Relaxed structures: Os

One point defect at a time was put into strained Os: Os vacancy; H interstitial; N interstitial. The perfect cell has 36 atoms. Its lattice was held, and the atoms relaxed.

Os (P63/mmc), under +1.5% of biaxial strain in the (0001) plane, relaxed in PBEsol:
{"group": "P6_3/mmc", "cell": {"a": 2.77, "c": 4.277}, "sites": [["Os", "2d", "1/3", "2/3", 0.75]]}

A neutral Os vacancy in Os (P63/mmc), under +1.5% of biaxial strain in the (0001) plane, 36-atom cell, relaxed in PBEsol:
{"group": "P-6m2", "cell": {"a": 8.311, "c": 8.554}, "sites": [["Os", "1b", 0, 0, 0.5], ["Os", "1c", "1/3", "2/3", 0], ["Os", "1d", "1/3", "2/3", 0.5], ["Os", "1e", "2/3", "1/3", 0], ["Os", "1f", "2/3", "1/3", 0.5], ["Os", "6l", 0.0005, 0.3364, 0], ["Os", "6m", 0.0019, 0.3332, 0.5], ["Os", "6n", 0.1092, 0.2185, 0.2492], ["Os", "6n", 0.1113, 0.5556, 0.2505], ["Os", "6n", 0.4428, 0.2214, 0.2505]]}

A neutral H interstitial in Os (P63/mmc), under +1.5% of biaxial strain in the (0001) plane, 36-atom cell, relaxed in PBEsol:
{"group": "P-3m1", "cell": {"a": 8.311, "c": 8.554}, "sites": [["H", "1b", 0, 0, 0.5], ["Os", "6i", 0.1114, 0.2227, 0.1248], ["Os", "6i", 0.1114, 0.5557, 0.625], ["Os", "6i", 0.1114, 0.5557, 0.1247], ["Os", "6i", 0.1135, 0.227, 0.6272], ["Os", "6i", 0.2224, 0.4448, 0.8755], ["Os", "6i", 0.2227, 0.4455, 0.3746]]}

A neutral N interstitial in Os (P63/mmc), under +1.5% of biaxial strain in the (0001) plane, 36-atom cell, relaxed in PBEsol:
{"group": "P-3m1", "cell": {"a": 8.311, "c": 8.554}, "sites": [["N", "1b", 0, 0, 0.5], ["Os", "6i", 0.1112, 0.5556, 0.1245], ["Os", "6i", 0.1113, 0.2226, 0.1249], ["Os", "6i", 0.112, 0.556, 0.6253], ["Os", "6i", 0.1198, 0.2396, 0.6275], ["Os", "6i", 0.2225, 0.4451, 0.8774], ["Os", "6i", 0.2246, 0.4492, 0.3728]]}
